Relaxed structures: CoNiGeSi

Films of CoNiGeSi with (100) faces were cut to different thicknesses. Each has the bulk's composition, and bare surfaces. Indices refer to the conventional cell of the ordered crystal (P21). The in-plane lattice was held at the bulk's, and all atoms relaxed.

The (100) surface of CoNiGeSi (P21), 4.6 Å film, relaxed in PBE (GPAW):
8
Lattice="4.5835 0 0 0 4.5891 0 0 0 16.2366" pbc="T T F"
Ge 4.129 0.714 6.547
Ni 1.858 1.624 6.81
Si 1.863 3.877 7.281
Co 4.17 2.963 7.435
Co 0.564 0.669 8.801
Si 2.871 1.582 8.956
Ni 2.876 3.918 9.427
Ge 0.604 3.009 9.689
